Orthorhombic MoNb5Co4Ni2 from first principles

MoNb5Co4Ni2 was built from TiNb5Co6 (Immm) by replacing 33.3% of the Co by Ni in an ordered pattern, then replacing Ti by Mo.

How was it computed?
VASP relaxed the cell in PBEsol, with PBE PAW potentials (Co, Ni, Nb_sv, Mo_sv), a 450 eV cutoff, Gaussian smearing of 0.1 eV. A copy was also relaxed with the machine-learned potential PET-OMat-S.

Computing times, on virtual CPUs of a shared Intel Xeon server
Method | k-points | One run
PBEsol (VASP) | 7×7×7 | not given
TM (VASP) | 7×7×7 | not given
r2SCAN (Quantum ESPRESSO) | 7×7×7 | 40 min on 16 CPUs
PET-OMat-S | n/a | under 1 s on 1 CPU
One run is the wall time to compute the 12-atom cell from scratch, at fixed geometry with those k-points, plus any analysis of its bands, orbitals and charges, which differs between methods.

A machine-learned potential finds that this structure, once disturbed, distorts and gains at least 14 meV per atom. The density of states is a broadened average over interpolated bands, and can be 20% or more from the value at the Fermi level itself. The spins were started parallel, and another order may lie lower.

Where are the atoms?
data_MoNb5Co4Ni2
_symmetry_space_group_name_H-M 'Imm2'
_symmetry_Int_Tables_number 44
_cell_length_a 4.218
_cell_length_b 12.062
_cell_length_c 6.446
_cell_angle_alpha 90
_cell_angle_beta 90
_cell_angle_gamma 90
loop_
_atom_site_label
_atom_site_fract_x
_atom_site_fract_y
_atom_site_fract_z
Mo1 0 0 0.9914
Co1 0.5 0 0.1923
Co2 0 0.5 0.2968
Co3 0 0.1662 0.7979
Ni1 0 0.1642 0.2126
Nb1 0 0 0.4997
Nb2 0 0.3613 0.9994
Nb3 0 0.3071 0.5001

What is known of its stability?
At 0 K, PET-OMat-S finds it unstable, with imaginary vibration at the zone centre (down to 91i cm⁻¹).

What does the calculation predict?
Property | Method and value
Formation energy (eV/atom) | PBEsol gives −0.076, PET-OMat-S gives −0.044
Spin moment per atom (μB) | PBEsol gives 0.03
Volume per atom (Å³) | PBEsol gives 13.67, PET-OMat-S gives 14.29
Density of states within 0.4 eV of E_F (states/eV per atom) | PBEsol gives 1.08

It has no band gap in PBEsol, and the states at the Fermi level are mainly Co d and Nb d. r2SCAN in the program Quantum ESPRESSO disagrees on the spin moment per atom, giving 0.43 μB. TM in the program VASP disagrees on the spin moment per atom, giving 0.26 μB.